Relaxed structures: In4AlGa5As8Bi2

Shear strain was applied to In4AlGa5As8Bi2 between [010] and [100]. The strain is the decrease of the right angle between them, in hundredths of a radian. Indices refer to the conventional cell of the ordered crystal (C2). On the tetragonal axes of the simpler crystal in which Ga and Al aren't told apart, [010] is of the type <001> and [100] is of the type <110>. Only the atoms relaxed in the strained cells.

In4AlGa5As8Bi2 (C2), relaxed in optPBE-vdW (VASP):
{"group": "C2", "cell": {"a": 6.086, "b": 30.518, "c": 6.086, "beta": 90.11}, "sites": [["Al", "2b", 0, 0.3069, 0.5], ["As", "4c", 0.2494, 0.8502, 0.2495], ["As", "4c", 0.2497, 0.6497, 0.2497], ["As", "4c", 0.2499, 0.0448, 0.2502], ["As", "4c", 0.2499, 0.4551, 0.25], ["Bi", "4c", 0.2463, 0.2502, 0.2535], ["Ga", "2a", 0, 0.1947, 0], ["Ga", "2a", 0, 0.804, 0], ["Ga", "2a", 0, 0.9999, 0], ["Ga", "2b", 0, 0.4999, 0.5], ["Ga", "2b", 0, 0.6947, 0.5], ["In", "2a", 0, 0.4028, 0], ["In", "2a", 0, 0.5969, 0], ["In", "2b", 0, 0.0971, 0.5], ["In", "2b", 0, 0.9028, 0.5]]}

In4AlGa5As8Bi2 (C2), +0.75% shear strain between [010] and [100], relaxed in r2SCAN (VASP):
20
Lattice="0.0225 5.9754 -0.0027 0 0.0015 -5.9726 -14.9969 2.9316 -0.0013" pbc="T T T"
As -1.336 1.491 -4.477
As -10.497 4.434 -4.488
As -4.476 4.465 -4.48
As -13.639 7.416 -4.479
Bi -7.475 7.427 -4.46
In -12.085 2.942 -2.993
Ga -5.827 2.969 -2.989
Ga 0.01 2.988 -2.989
Al -9.187 5.94 -2.993
In -2.89 5.966 -2.995
As -4.487 1.478 -1.491
As -13.65 4.431 -1.494
Bi -7.487 4.471 -1.504
As -1.325 4.479 -1.493
As -10.485 7.437 -1.487
Ga -14.995 2.931 -0.002
Ga -9.124 2.953 -0.004
In -2.899 2.977 -0.007
In -12.074 5.93 -0.009
Ga -5.815 5.955 -0.004

In4AlGa5As8Bi2 (C2), +0.75% shear strain between [010] and [100], relaxed in PBEsol (VASP):
20
Lattice="0.0224 5.9649 0.001 0 -0.0023 -5.9652 -14.9425 2.9265 0.0005" pbc="T T T"
As -1.331 1.484 -4.469
As -10.463 4.417 -4.486
As -4.455 4.456 -4.473
As -13.589 7.399 -4.467
Bi -7.444 7.41 -4.447
In -12.044 2.936 -2.987
Ga -5.804 2.965 -2.984
Ga 0.008 2.981 -2.982
Al -9.161 5.926 -2.986
In -2.88 5.952 -2.987
As -4.467 1.476 -1.49
As -13.601 4.423 -1.488
Bi -7.456 4.464 -1.499
As -1.319 4.47 -1.486
As -10.45 7.427 -1.477
Ga -14.941 2.926 0.001
Ga -9.09 2.944 -0.003
In -2.888 2.97 -0.005
In -12.033 5.92 -0.005
Ga -5.792 5.948 -0.001

In4AlGa5As8Bi2 (C2), +0.75% shear strain between [010] and [100], relaxed in optPBE-vdW (VASP):
20
Lattice="0.0229 6.0857 -0.0061 0 0.0048 -6.0855 -15.2473 2.9857 -0.003" pbc="T T T"
As -1.363 1.522 -4.562
As -10.671 4.522 -4.571
As -4.549 4.552 -4.568
As -13.861 7.556 -4.569
Bi -7.606 7.561 -4.542
In -12.283 2.998 -3.051
Al -9.342 6.048 -3.053
In -2.939 6.079 -3.054
Ga -5.93 3.028 -3.047
Ga -15.234 6.031 -3.049
As -4.561 1.509 -1.52
As -13.873 4.512 -1.523
Bi -7.619 4.559 -1.538
As -1.351 4.563 -1.524
As -10.659 7.568 -1.526
Ga -15.245 2.986 -0.003
Ga -9.269 3.003 -0.005
In -2.947 3.033 -0.009
In -12.271 6.038 -0.012
Ga -5.917 6.067 -0.008

In4AlGa5As8Bi2 (C2), +1.5% shear strain between [010] and [100], relaxed in r2SCAN (VASP):
20
Lattice="0.045 5.9754 -0.0027 0 0.0015 -5.9726 -14.9856 2.8755 -0.0013" pbc="T T T"
As -1.331 1.485 -4.476
As -10.48 4.393 -4.484
As -4.459 4.45 -4.478
As -13.611 7.363 -4.478
Bi -7.448 7.399 -4.451
In -12.074 2.894 -2.997
Ga -5.817 2.952 -2.989
Ga 0.019 2.988 -2.993
Al -9.163 5.901 -2.996
In -2.87 5.956 -2.999
As -4.482 1.464 -1.489
As -13.633 4.38 -1.493
Bi -7.47 4.445 -1.495
As -1.308 4.475 -1.491
As -10.455 7.395 -1.486
Ga -14.982 2.876 -0.006
Ga -9.112 2.915 -0.006
In -2.887 2.968 -0.012
In -12.05 5.883 -0.014
Ga -5.792 5.938 -0.004

In4AlGa5As8Bi2 (C2), +1.5% shear strain between [010] and [100], relaxed in PBEsol (VASP):
20
Lattice="0.0448 5.9649 0.001 0 -0.0023 -5.9652 -14.9313 2.8705 0.0005" pbc="T T T"
As -1.326 1.48 -4.468
As -10.447 4.375 -4.483
As -4.439 4.441 -4.471
As -13.561 7.347 -4.465
Bi -7.415 7.383 -4.437
In -12.033 2.888 -2.992
Ga -5.793 2.948 -2.985
Ga 0.019 2.981 -2.986
Al -9.139 5.887 -2.99
In -2.858 5.943 -2.992
As -4.462 1.462 -1.488
As -13.584 4.371 -1.487
Bi -7.44 4.437 -1.49
As -1.303 4.466 -1.485
As -10.421 7.385 -1.474
Ga -14.929 2.87 -0.003
Ga -9.078 2.907 -0.004
In -2.877 2.961 -0.01
In -12.01 5.874 -0.011
Ga -5.77 5.93 -0.003

In4AlGa5As8Bi2 (C2), +1.5% shear strain between [010] and [100], relaxed in optPBE-vdW (VASP):
20
Lattice="0.0457 6.0857 -0.0061 0 0.0048 -6.0855 -15.2358 2.9286 -0.0029" pbc="T T T"
As -1.357 1.518 -4.56
As -10.655 4.478 -4.57
As -4.532 4.537 -4.567
As -13.833 7.502 -4.566
Bi -7.577 7.533 -4.532
In -12.272 2.949 -3.056
Ga -15.211 5.974 -3.05
Al -9.32 6.008 -3.057
In -2.916 6.069 -3.059
Ga -5.918 3.011 -3.048
As -4.555 1.495 -1.518
As -13.856 4.458 -1.521
Bi -7.602 4.532 -1.529
As -1.334 4.56 -1.522
As -10.631 7.525 -1.524
Ga -15.233 2.929 -0.004
Ga -9.257 2.963 -0.008
In -2.935 3.024 -0.014
In -12.248 5.99 -0.018
Ga -5.895 6.05 -0.009

In4AlGa5As8Bi2 (C2), +2.25% shear strain between [010] and [100], relaxed in r2SCAN (VASP):
20
Lattice="0.0674 5.9754 -0.0027 0 0.0015 -5.9726 -14.9744 2.8194 -0.0013" pbc="T T T"
As -1.326 1.483 -4.473
As -10.465 4.349 -4.485
As -4.442 4.435 -4.477
As -13.583 7.309 -4.475
Bi -7.419 7.373 -4.44
In -12.063 2.846 -3.004
Ga -5.805 2.936 -2.99
Ga 0.033 2.988 -2.992
Al -9.143 5.862 -3
In -2.846 5.947 -3.006
As -4.476 1.449 -1.487
As -13.617 4.324 -1.489
Bi -7.454 4.419 -1.486
As -1.291 4.472 -1.489
As -10.427 7.353 -1.484
Ga 0.001 -0.001 -0.004
Ga -9.1 2.876 -0.008
In -2.876 2.959 -0.019
In -12.028 5.836 -0.021
Ga -5.769 5.922 -0.005

In4AlGa5As8Bi2 (C2), +2.25% shear strain between [010] and [100], relaxed in PBEsol (VASP):
20
Lattice="0.0672 5.9649 0.001 0 -0.0023 -5.9652 -14.9201 2.8145 0.0005" pbc="T T T"
As -1.32 1.477 -4.466
As -10.431 4.334 -4.481
As -4.422 4.425 -4.468
As -13.533 7.295 -4.463
Bi -7.387 7.356 -4.429
In -12.022 2.84 -2.997
Ga -5.782 2.929 -2.986
Ga 0.03 2.981 -2.988
Al -9.117 5.85 -2.994
In -2.836 5.933 -2.998
As -4.456 1.446 -1.485
As -13.567 4.318 -1.485
Bi -7.424 4.41 -1.482
As -1.286 4.463 -1.483
As -10.392 7.344 -1.472
Ga -14.918 2.815 -0.005
Ga -9.066 2.87 -0.006
In -2.866 2.952 -0.017
In -11.987 5.827 -0.017
Ga -5.748 5.911 -0.003

In4AlGa5As8Bi2 (C2), +2.25% shear strain between [010] and [100], relaxed in optPBE-vdW (VASP):
20
Lattice="0.0686 6.0857 -0.0061 0 0.0048 -6.0855 -15.2244 2.8714 -0.0029" pbc="T T T"
As -1.351 1.515 -4.558
As -10.638 4.435 -4.569
As -4.515 4.522 -4.565
As -13.804 7.447 -4.564
Bi -7.549 7.506 -4.522
In -12.261 2.901 -3.062
Ga -15.188 5.916 -3.051
Al -9.296 5.968 -3.061
In -2.894 6.06 -3.065
Ga -5.907 2.995 -3.049
As -4.55 1.481 -1.517
As -13.839 4.404 -1.519
Bi -7.586 4.504 -1.519
As -1.316 4.557 -1.519
As -10.602 7.482 -1.524
Ga -15.221 2.871 -0.005
Ga -9.247 2.923 -0.011
In -2.923 3.015 -0.02
In -12.225 5.942 -0.024
Ga -5.872 6.034 -0.01
